Sr2Ti2SnO8 (C2/m)

This crystal was derived from Ca2Ti2SnO8 (C2/m) by replacing Ca by Sr.

The geometry is from HSE06 (our DFT code, 420 eV cutoff) under symmetry constraints. Single-point runs followed with G0W0@PBEsol (VASP). Values from r2SCAN (our DFT code) follow a separate relaxation.

Computing times, on virtual CPUs of a shared AMD EPYC server
Method | k-points | One run
HSE06 (our DFT code) | 4×4×4 | 69 s on 2 CPUs
r2SCAN (our DFT code) | 5×5×6 | 79 s on 1 CPU
mTASK (VASP) | 5×5×6 | not given
Hartree-Fock (our DFT code) | 3×3×3 | 1.8 min on 1 CPU
G0W0@PBEsol (VASP) | 2×2×3 | not given
evGW0@r2SCAN (VASP) | 2×2×3 | not given
G0W0+BSE (VASP) | 4×4×5 | not given
One run is the wall time to compute the 13-atom cell from scratch, at fixed geometry with those k-points, plus any analysis of its bands, orbitals and charges, which differs between methods. Semilocal runs correct the energies, forces and stresses of HSE06 (our DFT code) and Hartree-Fock (our DFT code) for a coarse k-mesh, and a single run's time leaves them out. The time of a method with +BSE in its name includes its semilocal bands and screening, but not the run whose gap it borrows.

The G0W0@PBEsol k-mesh misses a band edge, which was reached by a step of 0.15 eV along the r2SCAN bands.

{"space_group": "C2/m (No. 12)", "abc_angstrom": [11.803, 6.153, 5.308], "angles": [90, 110.72, 90], "sites": [["O", "4i", 0.9044, 0, 0.0919], ["O", "4i", 0.4021, 0, 0.039], ["O", "8j", 0.0985, 0.2242, 0.3744], ["Sr", "4i", 0.2771, 0, 0.326], ["Ti", "4g", 0, 0.2685, 0], ["Sn", "2c", 0, 0, 0.5]]}

Method | Band gap (eV) | Formation energy (eV/atom) | Volume per atom (Å³)
HSE06 | 4.64 | −2.863 | 13.87
G0W0@PBEsol | 5.19 | n/a | n/a
r2SCAN | 3.34 | −3.016 | 13.94

In HSE06 the gap is indirect. The self-consistent evGW0@r2SCAN in the program VASP gives a band gap of 5.69 eV. Hartree-Fock typically makes a semiconductor's gap 5.9 eV too wide. Hartree-Fock in our DFT code disagrees on the band gap, giving 13.60 eV. TASK in the program GPAW has no result, as it didn't converge within the allowed steps. Excitons were added by the Bethe-Salpeter equation (G0W0+BSE, in VASP), on PBEsol bands moved rigidly to the gap of G0W0@PBEsol. In tests, such excitons' binding energies lay up to 35% above those of published calculations. The ions are held still. In a polar crystal their screening weakens the real binding, at times severalfold if it is well under 1 eV. The equation's k-mesh and limited bands can put its refractive index 5% off, or 10% near the absorption edge. Too narrow a borrowed gap puts the excitons too low by as much, and an index too high. In G0W0+BSE, the lowest direct exciton's binding energy is 1.05 eV, the lowest bright exciton's energy is 4.34 eV and the mean refractive index at 589 nm is 2.06. The binding energy counts from the smallest direct gap, and that exciton is dark or weak.

At 0 K, HSE06 finds no imaginary vibration at the zone centre, though PBEsol in our DFT code finds it unstable against strain.